Monoclinic TaNbTiVO8 from first principles

This crystal was modelled from Nb2TiVO8 (Cm; itself made from VO2 by substitution) by replacing 50% of the Nb by Ta in an ordered pattern.

How was it computed?
Structure relaxed by LDA in a DFT program. Also run on that structure: r2SCAN. Relaxed separately: the machine-learned potential SevenNet-l3i5.

Computing times, on virtual CPUs of a shared Intel Xeon (Granite Rapids) server
Method | k-points | One run
LDA | 8×8×5 | 1.7 min on 8 CPUs
r2SCAN | 8×8×5 | 5.4 min on 8 CPUs
HSE06 | 5×5×3 | 2.9 min on 16 CPUs
SevenNet-l3i5 | n/a | under 1 s on 1 CPU
One run is the wall time to compute the 12-atom cell from scratch, at fixed geometry with those k-points, plus any analysis of its bands, orbitals and charges, which differs between methods.

The density of states is a broadened average over interpolated bands, and can be 20% or more from the value at the Fermi level itself. Bulk TaNbTiVO8 was computed with parallel spins. At its relaxed geometry under LDA, the lower of two antiparallel starts ends within 15 meV per magnetic atom, so the true order is left open.

Where are the atoms?
The crystal is monoclinic (Cm). Its primitive cell in extended XYZ format, in Å:
12
Lattice="-1.8235 -1.9284 -5.8622 -1.8235 1.9284 -5.8622 6.5438 0 0.0055" pbc="T T T"
O -2.304 0 -7.548
O 5.158 0 -4.217
O 1.519 0 -8.933
O 1.425 0 -2.793
O 0.335 0 -6.549
O 2.565 0 -5.161
O -1.191 0 -10.159
O 4.028 0 -1.523
Ti 2.551 0 -7.068
V -0.629 0 -8.218
Ta 3.473 0 -3.434
Nb 0.449 0 -4.711

What is known of its stability?
At 0 K, SevenNet-l3i5 finds no imaginary vibration at the zone centre.

What does the calculation predict?
Property | Method and value
Formation energy (eV/atom) | LDA gives −2.978
Spin moment per atom (μB) | LDA gives 0.20, r2SCAN gives 0.21
Volume per atom (Å³) | LDA gives 12.33, SevenNet-l3i5 gives 13.54
Bulk modulus (GPa) | SevenNet-l3i5 gives 147
Density of states within 0.4 eV of E_F (states/eV per atom) | LDA gives 0.41, r2SCAN gives 0.28

It has no band gap in LDA.